Relaxed structures: W3MoCu2Al10

In W3MoCu2Al10, every Al atom was replaced by Co, Ga or Ru. Each began in the structure of W3MoCu2Al10, and the atoms and the lattice relaxed within its symmetry.

W3MoCu2Al10 (P4/mmm), relaxed in PBEsol (VASP):
{"group": "P4/mmm", "cell": {"a": 5.303, "c": 8.207}, "sites": [["Al", "2f", 0, 0.5, 0], ["Al", "8r", 0.25, 0.25, 0.2614], ["Cu", "1b", 0, 0, 0.5], ["Cu", "1d", 0.5, 0.5, 0.5], ["Mo", "1c", 0.5, 0.5, 0], ["W", "1a", 0, 0, 0], ["W", "2e", 0, 0.5, 0.5]]}

W3MoCu2Ga10 (P4/mmm), held on the lattice of W3MoCu2Al10, relaxed in PBEsol (VASP):
{"group": "P4/mmm", "cell": {"a": 5.303, "c": 8.207}, "sites": [["Cu", "1b", 0, 0, 0.5], ["Cu", "1d", 0.5, 0.5, 0.5], ["Ga", "2f", 0, 0.5, 0], ["Ga", "8r", 0.2501, 0.2501, 0.262], ["Mo", "1c", 0.5, 0.5, 0], ["W", "1a", 0, 0, 0], ["W", "2e", 0, 0.5, 0.5]]}
